Relaxed structures: C7H6Cl4N2O2

Hydrostatic pressure was applied to C7H6Cl4N2O2. The atoms and the lattice relaxed at each pressure.

C7H6Cl4N2O2 (Cc), relaxed in HSE06+D3 (VASP):
{"group": "Cc", "cell": {"a": 5.645, "b": 17.636, "c": 11.307, "beta": 93.82}, "sites": [["C", "4a", 0.0375, 0.0996, 0.3736], ["C", "4a", 0.04, 0.3874, 0.3237], ["C", "4a", 0.1257, 0.376, 0.4421], ["C", "4a", 0.1615, 0.3595, 0.2333], ["C", "4a", 0.3342, 0.3381, 0.4643], ["C", "4a", 0.3751, 0.3189, 0.258], ["C", "4a", 0.3989, 0.3245, 0.8442], ["Cl", "4a", 0.0352, 0.0396, 0.2493], ["Cl", "4a", 0.3335, 0.1255, 0.4156], ["Cl", "4a", 0.4168, 0.4501, 0.9901], ["Cl", "4a", 0.4667, 0.0919, 0.0554], ["H", "4a", 0.0961, 0.3665, 0.142], ["H", "4a", 0.1025, 0.2219, 0.8937], ["H", "4a", 0.1479, 0.2429, 0.6961], ["H", "4a", 0.376, 0.0817, 0.8051], ["H", "4a", 0.4121, 0.3276, 0.5529], ["H", "4a", 0.4359, 0.2923, 0.0884], ["N", "4a", 0.4528, 0.3112, 0.3731], ["N", "4a", 0.4995, 0.2889, 0.1746], ["O", "4a", 0.3164, 0.2914, 0.9308], ["O", "4a", 0.3908, 0.3039, 0.7396]]}

C7H6Cl4N2O2 (Cc), relaxed in rVV10 (VASP):
{"group": "Cc", "cell": {"a": 5.547, "b": 17.179, "c": 11.278, "beta": 92.98}, "sites": [["C", "4a", 0.0261, 0.3915, 0.327], ["C", "4a", 0.0471, 0.0964, 0.3721], ["C", "4a", 0.116, 0.38, 0.4455], ["C", "4a", 0.1509, 0.3629, 0.2341], ["C", "4a", 0.3316, 0.3418, 0.4666], ["C", "4a", 0.3713, 0.3218, 0.257], ["C", "4a", 0.4107, 0.3245, 0.8417], ["Cl", "4a", 0.0346, 0.0323, 0.2466], ["Cl", "4a", 0.3569, 0.1215, 0.4099], ["Cl", "4a", 0.4219, 0.4531, 0.994], ["Cl", "4a", 0.4534, 0.0871, 0.0629], ["H", "4a", 0.0824, 0.3701, 0.1427], ["H", "4a", 0.1081, 0.2193, 0.8925], ["H", "4a", 0.1538, 0.2412, 0.6932], ["H", "4a", 0.3575, 0.077, 0.8098], ["H", "4a", 0.4131, 0.3315, 0.5551], ["H", "4a", 0.4357, 0.2936, 0.0851], ["N", "4a", 0.0004, 0.2091, 0.672], ["N", "4a", 0.4531, 0.3143, 0.3731], ["O", "4a", 0.3249, 0.2893, 0.9296], ["O", "4a", 0.4059, 0.3034, 0.7354]]}

C7H6Cl4N2O2 (Cc), relaxed in r2SCAN+D3(BJ) (our DFT code):
{"group": "Cc", "cell": {"a": 5.581, "b": 17.322, "c": 11.297, "beta": 93.02}, "sites": [["C", "4a", 0.0329, 0.3898, 0.3264], ["C", "4a", 0.0409, 0.0984, 0.3722], ["C", "4a", 0.1212, 0.3783, 0.4439], ["C", "4a", 0.1564, 0.3618, 0.2345], ["C", "4a", 0.3335, 0.3403, 0.465], ["C", "4a", 0.3736, 0.3211, 0.2574], ["C", "4a", 0.4032, 0.3237, 0.843], ["Cl", "4a", 0.0307, 0.0357, 0.2476], ["Cl", "4a", 0.3457, 0.1242, 0.4092], ["Cl", "4a", 0.421, 0.4512, 0.9931], ["Cl", "4a", 0.4598, 0.0894, 0.06], ["H", "4a", 0.0895, 0.3688, 0.1436], ["H", "4a", 0.106, 0.22, 0.8917], ["H", "4a", 0.1511, 0.2414, 0.6947], ["H", "4a", 0.3665, 0.079, 0.8094], ["H", "4a", 0.4133, 0.3298, 0.5529], ["H", "4a", 0.4369, 0.2938, 0.0873], ["N", "4a", 0.0014, 0.2091, 0.6733], ["N", "4a", 0.4537, 0.3135, 0.3724], ["O", "4a", 0.3197, 0.29, 0.9301], ["O", "4a", 0.3981, 0.303, 0.7384]]}

C7H6Cl4N2O2 (Cc), relaxed in LDA (CP2K):
{"group": "Cc", "cell": {"a": 5.423, "b": 16.854, "c": 11.04, "beta": 93.09}, "sites": [["C", "4a", 0.0241, 0.3919, 0.3267], ["C", "4a", 0.0441, 0.0964, 0.3732], ["C", "4a", 0.1168, 0.3811, 0.4464], ["C", "4a", 0.1504, 0.3628, 0.2328], ["C", "4a", 0.3362, 0.3427, 0.4676], ["C", "4a", 0.3745, 0.3218, 0.2558], ["C", "4a", 0.4058, 0.3249, 0.8421], ["Cl", "4a", 0.0345, 0.0325, 0.246], ["Cl", "4a", 0.3547, 0.1229, 0.4126], ["Cl", "4a", 0.4135, 0.4532, 0.995], ["Cl", "4a", 0.4538, 0.085, 0.0651], ["H", "4a", 0.0794, 0.3696, 0.139], ["H", "4a", 0.1185, 0.2216, 0.8939], ["H", "4a", 0.1639, 0.2428, 0.6926], ["H", "4a", 0.3502, 0.0762, 0.8093], ["H", "4a", 0.4188, 0.3329, 0.5592], ["H", "4a", 0.4355, 0.2929, 0.0801], ["N", "4a", 0.0052, 0.2093, 0.6698], ["N", "4a", 0.4586, 0.3146, 0.3734], ["O", "4a", 0.317, 0.2894, 0.9307], ["O", "4a", 0.3997, 0.3035, 0.7347]]}

C7H6Cl4N2O2 (Cc), at 2 GPa, relaxed in HSE06+D3 (VASP):
{"group": "Cc", "cell": {"a": 5.398, "b": 16.757, "c": 11.044, "beta": 91.74}, "sites": [["C", "4a", 0.0197, 0.3909, 0.3273], ["C", "4a", 0.0501, 0.0948, 0.3752], ["C", "4a", 0.1142, 0.383, 0.4465], ["C", "4a", 0.1433, 0.3591, 0.2332], ["C", "4a", 0.3345, 0.345, 0.466], ["C", "4a", 0.3691, 0.3183, 0.2554], ["C", "4a", 0.418, 0.3248, 0.8411], ["Cl", "4a", 0.0244, 0.0275, 0.2541], ["Cl", "4a", 0.3637, 0.1181, 0.4058], ["Cl", "4a", 0.4243, 0.4494, 0.0027], ["Cl", "4a", 0.4513, 0.0819, 0.0652], ["H", "4a", 0.0693, 0.363, 0.1415], ["H", "4a", 0.1141, 0.2189, 0.8907], ["H", "4a", 0.157, 0.2466, 0.6909], ["H", "4a", 0.3468, 0.0779, 0.8107], ["H", "4a", 0.4203, 0.3368, 0.555], ["H", "4a", 0.434, 0.2863, 0.0824], ["N", "4a", 0.4549, 0.3145, 0.3715], ["N", "4a", 0.4986, 0.2845, 0.1699], ["O", "4a", 0.3319, 0.2863, 0.9278], ["O", "4a", 0.4158, 0.3063, 0.733]]}

C7H6Cl4N2O2 (Cc), at 2 GPa, relaxed in rVV10 (VASP):
{"group": "Cc", "cell": {"a": 5.336, "b": 16.607, "c": 11.047, "beta": 90.42}, "sites": [["C", "4a", 0.0101, 0.393, 0.3295], ["C", "4a", 0.0547, 0.0941, 0.3752], ["C", "4a", 0.1083, 0.387, 0.4482], ["C", "4a", 0.1352, 0.359, 0.2338], ["C", "4a", 0.3341, 0.3492, 0.4668], ["C", "4a", 0.3657, 0.3181, 0.2546], ["C", "4a", 0.4296, 0.3236, 0.8391], ["Cl", "4a", 0.0126, 0.0229, 0.2558], ["Cl", "4a", 0.3815, 0.1145, 0.3999], ["Cl", "4a", 0.4247, 0.4472, 0.0092], ["Cl", "4a", 0.4416, 0.0764, 0.0703], ["H", "4a", 0.0584, 0.3614, 0.1425], ["H", "4a", 0.1196, 0.2165, 0.889], ["H", "4a", 0.1614, 0.2483, 0.6885], ["H", "4a", 0.3336, 0.0759, 0.8142], ["H", "4a", 0.4232, 0.3427, 0.5551], ["H", "4a", 0.4341, 0.2831, 0.0803], ["N", "4a", 0.4554, 0.3164, 0.3708], ["N", "4a", 0.4973, 0.2817, 0.1683], ["O", "4a", 0.344, 0.2819, 0.9261], ["O", "4a", 0.4302, 0.3065, 0.7288]]}

C7H6Cl4N2O2 (Cc), at 2 GPa, relaxed in r2SCAN+D3(BJ) (our DFT code):
{"group": "Cc", "cell": {"a": 5.346, "b": 16.594, "c": 11.047, "beta": 90.69}, "sites": [["C", "4a", 0.0136, 0.3919, 0.3285], ["C", "4a", 0.051, 0.0947, 0.3751], ["C", "4a", 0.11, 0.3854, 0.4468], ["C", "4a", 0.1393, 0.3589, 0.2338], ["C", "4a", 0.3337, 0.3477, 0.4659], ["C", "4a", 0.3683, 0.3186, 0.2551], ["C", "4a", 0.424, 0.3232, 0.8403], ["Cl", "4a", 0.0119, 0.0247, 0.2556], ["Cl", "4a", 0.3742, 0.1157, 0.3996], ["Cl", "4a", 0.4249, 0.4474, 0.0075], ["Cl", "4a", 0.4432, 0.0787, 0.0674], ["H", "4a", 0.0647, 0.3616, 0.1426], ["H", "4a", 0.118, 0.217, 0.8891], ["H", "4a", 0.1617, 0.247, 0.6903], ["H", "4a", 0.3383, 0.0772, 0.813], ["H", "4a", 0.4208, 0.3407, 0.5541], ["H", "4a", 0.4369, 0.2848, 0.0823], ["N", "4a", 0.0007, 0.2165, 0.6695], ["N", "4a", 0.4556, 0.3161, 0.3708], ["O", "4a", 0.3391, 0.2832, 0.9268], ["O", "4a", 0.4254, 0.3059, 0.7318]]}

C7H6Cl4N2O2 (Cc), at 2 GPa, relaxed in LDA (CP2K):
{"group": "Cc", "cell": {"a": 5.239, "b": 16.24, "c": 10.835, "beta": 90.06}, "sites": [["C", "4a", 0.0081, 0.3929, 0.3292], ["C", "4a", 0.0512, 0.0936, 0.3766], ["C", "4a", 0.1072, 0.3883, 0.4486], ["C", "4a", 0.1358, 0.358, 0.2327], ["C", "4a", 0.3365, 0.3507, 0.4672], ["C", "4a", 0.3698, 0.3178, 0.2535], ["C", "4a", 0.4262, 0.3239, 0.8396], ["Cl", "4a", 0.0109, 0.0219, 0.2559], ["Cl", "4a", 0.3783, 0.1142, 0.4026], ["Cl", "4a", 0.4122, 0.4472, 0.0106], ["Cl", "4a", 0.4381, 0.0742, 0.0716], ["H", "4a", 0.0573, 0.3594, 0.1395], ["H", "4a", 0.1301, 0.2178, 0.8902], ["H", "4a", 0.1742, 0.2497, 0.6878], ["H", "4a", 0.3267, 0.0757, 0.8138], ["H", "4a", 0.4257, 0.3451, 0.5582], ["H", "4a", 0.438, 0.282, 0.0757], ["N", "4a", 0.0049, 0.2187, 0.6662], ["N", "4a", 0.46, 0.317, 0.3708], ["O", "4a", 0.3386, 0.2813, 0.9272], ["O", "4a", 0.4255, 0.3069, 0.7283]]}

C7H6Cl4N2O2 (Cc), at 4 GPa, relaxed in HSE06+D3 (VASP):
{"group": "Cc", "cell": {"a": 5.247, "b": 16.368, "c": 10.87, "beta": 90.61}, "sites": [["C", "4a", 0.0092, 0.3936, 0.3286], ["C", "4a", 0.0562, 0.094, 0.3763], ["C", "4a", 0.1085, 0.388, 0.4486], ["C", "4a", 0.1331, 0.3588, 0.2327], ["C", "4a", 0.3352, 0.3497, 0.4669], ["C", "4a", 0.365, 0.3174, 0.2542], ["C", "4a", 0.4304, 0.3235, 0.8395], ["Cl", "4a", 0.0092, 0.0232, 0.2579], ["Cl", "4a", 0.3816, 0.1142, 0.3992], ["Cl", "4a", 0.4293, 0.446, 0.0107], ["Cl", "4a", 0.4432, 0.0752, 0.0705], ["H", "4a", 0.054, 0.3606, 0.1407], ["H", "4a", 0.1211, 0.217, 0.8894], ["H", "4a", 0.1621, 0.2497, 0.6888], ["H", "4a", 0.3315, 0.0748, 0.8127], ["H", "4a", 0.4258, 0.3431, 0.556], ["H", "4a", 0.4323, 0.2812, 0.0794], ["N", "4a", 0.4557, 0.3163, 0.3708], ["N", "4a", 0.4963, 0.2802, 0.1681], ["O", "4a", 0.3437, 0.2817, 0.926], ["O", "4a", 0.4318, 0.3066, 0.729]]}

C7H6Cl4N2O2 (Cc), at 4 GPa, relaxed in rVV10 (VASP):
{"group": "Cc", "cell": {"a": 5.207, "b": 16.289, "c": 10.892, "beta": 90.34}, "sites": [["C", "4a", 0.0012, 0.3954, 0.1698], ["C", "4a", 0.0596, 0.0937, 0.1241], ["C", "4a", 0.1032, 0.3911, 0.0503], ["C", "4a", 0.127, 0.359, 0.2668], ["C", "4a", 0.3344, 0.3529, 0.0323], ["C", "4a", 0.3625, 0.3171, 0.2462], ["C", "4a", 0.441, 0.3222, 0.6625], ["Cl", "4a", 0.3967, 0.1106, 0.1058], ["Cl", "4a", 0.4293, 0.4439, 0.4847], ["Cl", "4a", 0.4338, 0.0713, 0.4257], ["Cl", "4a", 0.496, 0.4798, 0.741], ["H", "4a", 0.0462, 0.3597, 0.3585], ["H", "4a", 0.1255, 0.2152, 0.6115], ["H", "4a", 0.1662, 0.251, 0.8127], ["H", "4a", 0.3207, 0.0731, 0.6848], ["H", "4a", 0.4272, 0.3477, 0.9436], ["H", "4a", 0.4331, 0.2787, 0.4218], ["N", "4a", 0.4557, 0.3175, 0.1292], ["N", "4a", 0.4955, 0.2778, 0.3326], ["O", "4a", 0.3559, 0.2777, 0.5755], ["O", "4a", 0.4444, 0.3064, 0.7748]]}

C7H6Cl4N2O2 (Cc), at 4 GPa, relaxed in r2SCAN+D3(BJ) (our DFT code):
{"group": "Cc", "cell": {"a": 5.2, "b": 16.258, "c": 10.876, "beta": 90.25}, "sites": [["C", "4a", 0.0038, 0.3947, 0.1705], ["C", "4a", 0.0572, 0.0942, 0.124], ["C", "4a", 0.1051, 0.3903, 0.0515], ["C", "4a", 0.1294, 0.3585, 0.2667], ["C", "4a", 0.3348, 0.3521, 0.0332], ["C", "4a", 0.3637, 0.317, 0.2458], ["C", "4a", 0.4369, 0.3218, 0.6616], ["Cl", "4a", 0.3921, 0.1117, 0.1072], ["Cl", "4a", 0.4313, 0.4435, 0.4851], ["Cl", "4a", 0.436, 0.0723, 0.4279], ["Cl", "4a", 0.4949, 0.4787, 0.7402], ["H", "4a", 0.0499, 0.3592, 0.3582], ["H", "4a", 0.1247, 0.2156, 0.6118], ["H", "4a", 0.1652, 0.2509, 0.8113], ["H", "4a", 0.3242, 0.0739, 0.6854], ["H", "4a", 0.4265, 0.3468, 0.9447], ["H", "4a", 0.4338, 0.2792, 0.4202], ["N", "4a", 0.4561, 0.3173, 0.1296], ["N", "4a", 0.4963, 0.2781, 0.3316], ["O", "4a", 0.3527, 0.2785, 0.5752], ["O", "4a", 0.4406, 0.3063, 0.7725]]}

C7H6Cl4N2O2 (Cc), at 4 GPa, relaxed in LDA (CP2K):
{"group": "Cc", "cell": {"a": 5.112, "b": 15.93, "c": 10.703, "beta": 90.89}, "sites": [["C", "4a", 0.0567, 0.093, 0.1233], ["C", "4a", 0.1013, 0.3926, 0.0498], ["C", "4a", 0.1274, 0.3582, 0.2673], ["C", "4a", 0.3358, 0.3545, 0.032], ["C", "4a", 0.3662, 0.3168, 0.247], ["C", "4a", 0.4391, 0.3224, 0.6622], ["C", "4a", 0.499, 0.1043, 0.6697], ["Cl", "4a", 0.3948, 0.1095, 0.1044], ["Cl", "4a", 0.4171, 0.4438, 0.4836], ["Cl", "4a", 0.429, 0.0689, 0.4242], ["Cl", "4a", 0.4926, 0.481, 0.7409], ["H", "4a", 0.0452, 0.3581, 0.3607], ["H", "4a", 0.1358, 0.2162, 0.6106], ["H", "4a", 0.1793, 0.2523, 0.8134], ["H", "4a", 0.3138, 0.0724, 0.6846], ["H", "4a", 0.4287, 0.3501, 0.9408], ["H", "4a", 0.4377, 0.2778, 0.426], ["N", "4a", 0.003, 0.2226, 0.8344], ["N", "4a", 0.4595, 0.3181, 0.1293], ["O", "4a", 0.3521, 0.277, 0.5746], ["O", "4a", 0.4412, 0.3067, 0.7753]]}

C7H6Cl4N2O2 (Cc), at 8 GPa, relaxed in HSE06+D3 (VASP):
{"group": "Cc", "cell": {"a": 5.055, "b": 15.91, "c": 10.615, "beta": 90.05}, "sites": [["C", "4a", 0.064, 0.0938, 0.123], ["C", "4a", 0.1011, 0.3945, 0.0492], ["C", "4a", 0.1204, 0.3597, 0.2687], ["C", "4a", 0.3366, 0.3557, 0.0312], ["C", "4a", 0.3597, 0.3167, 0.2467], ["C", "4a", 0.447, 0.321, 0.663], ["C", "4a", 0.4956, 0.1022, 0.6707], ["Cl", "4a", 0.4045, 0.1095, 0.1087], ["Cl", "4a", 0.4334, 0.0673, 0.4233], ["Cl", "4a", 0.4387, 0.441, 0.4808], ["Cl", "4a", 0.4849, 0.4796, 0.7382], ["H", "4a", 0.0351, 0.3596, 0.3617], ["H", "4a", 0.1303, 0.2147, 0.6105], ["H", "4a", 0.1686, 0.2529, 0.8123], ["H", "4a", 0.3114, 0.0703, 0.6867], ["H", "4a", 0.4293, 0.2756, 0.4237], ["H", "4a", 0.4334, 0.3509, 0.941], ["N", "4a", 0.4564, 0.3185, 0.1287], ["N", "4a", 0.4924, 0.2751, 0.3328], ["O", "4a", 0.3609, 0.2754, 0.5763], ["O", "4a", 0.4515, 0.3059, 0.7767]]}

C7H6Cl4N2O2 (Cc), at 8 GPa, relaxed in rVV10 (VASP):
{"group": "Cc", "cell": {"a": 5.056, "b": 15.849, "c": 10.653, "beta": 90.32}, "sites": [["C", "4a", 0.0671, 0.0946, 0.1235], ["C", "4a", 0.0975, 0.3969, 0.0487], ["C", "4a", 0.1164, 0.3608, 0.2687], ["C", "4a", 0.3363, 0.3585, 0.0303], ["C", "4a", 0.3574, 0.3174, 0.2468], ["C", "4a", 0.4545, 0.3192, 0.6646], ["C", "4a", 0.4902, 0.1003, 0.6701], ["Cl", "4a", 0.4151, 0.1086, 0.1103], ["Cl", "4a", 0.4273, 0.0651, 0.4205], ["Cl", "4a", 0.4394, 0.4396, 0.4787], ["Cl", "4a", 0.477, 0.4805, 0.7387], ["H", "4a", 0.03, 0.36, 0.3617], ["H", "4a", 0.1334, 0.2124, 0.6106], ["H", "4a", 0.1703, 0.2532, 0.8129], ["H", "4a", 0.3043, 0.0685, 0.6855], ["H", "4a", 0.4279, 0.2739, 0.424], ["H", "4a", 0.4345, 0.3546, 0.9403], ["N", "4a", 0.4566, 0.3202, 0.1282], ["N", "4a", 0.4901, 0.2737, 0.3326], ["O", "4a", 0.3706, 0.2717, 0.5775], ["O", "4a", 0.4592, 0.3046, 0.7798]]}

C7H6Cl4N2O2 (Cc), at 8 GPa, relaxed in r2SCAN+D3(BJ) (our DFT code):
{"group": "Cc", "cell": {"a": 5.04, "b": 15.795, "c": 10.629, "beta": 90.47}, "sites": [["C", "4a", 0.0647, 0.0945, 0.1233], ["C", "4a", 0.0994, 0.3961, 0.0494], ["C", "4a", 0.1181, 0.36, 0.2683], ["C", "4a", 0.3369, 0.3575, 0.0313], ["C", "4a", 0.3585, 0.3169, 0.2466], ["C", "4a", 0.4509, 0.3193, 0.664], ["C", "4a", 0.4922, 0.1012, 0.6701], ["Cl", "4a", 0.411, 0.1087, 0.1115], ["Cl", "4a", 0.429, 0.0658, 0.422], ["Cl", "4a", 0.4389, 0.4396, 0.4789], ["Cl", "4a", 0.4775, 0.4804, 0.7379], ["H", "4a", 0.0326, 0.3591, 0.3609], ["H", "4a", 0.1331, 0.2133, 0.6115], ["H", "4a", 0.1697, 0.2535, 0.8122], ["H", "4a", 0.307, 0.0693, 0.6852], ["H", "4a", 0.4291, 0.2741, 0.423], ["H", "4a", 0.4345, 0.3538, 0.9417], ["N", "4a", 0.4569, 0.3195, 0.1289], ["N", "4a", 0.4912, 0.2737, 0.3322], ["O", "4a", 0.3677, 0.2726, 0.5774], ["O", "4a", 0.4564, 0.3051, 0.7778]]}

C7H6Cl4N2O2 (Cc), at 8 GPa, relaxed in LDA (CP2K):
{"group": "Cc", "cell": {"a": 4.971, "b": 15.51, "c": 10.482, "beta": 91.01}, "sites": [["C", "4a", 0.0653, 0.0943, 0.1235], ["C", "4a", 0.095, 0.399, 0.048], ["C", "4a", 0.117, 0.3606, 0.2688], ["C", "4a", 0.3366, 0.3605, 0.0299], ["C", "4a", 0.3603, 0.3172, 0.2471], ["C", "4a", 0.454, 0.319, 0.6647], ["C", "4a", 0.4882, 0.0994, 0.6696], ["Cl", "4a", 0.4145, 0.1077, 0.1106], ["Cl", "4a", 0.4217, 0.062, 0.4189], ["Cl", "4a", 0.4286, 0.439, 0.4781], ["Cl", "4a", 0.4726, 0.4815, 0.7388], ["H", "4a", 0.0295, 0.359, 0.3633], ["H", "4a", 0.143, 0.2129, 0.6098], ["H", "4a", 0.1827, 0.2542, 0.8135], ["H", "4a", 0.2982, 0.0669, 0.6851], ["H", "4a", 0.4324, 0.2729, 0.4276], ["H", "4a", 0.4345, 0.3574, 0.9376], ["N", "4a", 0.4591, 0.321, 0.128], ["N", "4a", 0.4961, 0.273, 0.3336], ["O", "4a", 0.368, 0.2706, 0.5769], ["O", "4a", 0.4579, 0.3044, 0.7806]]}
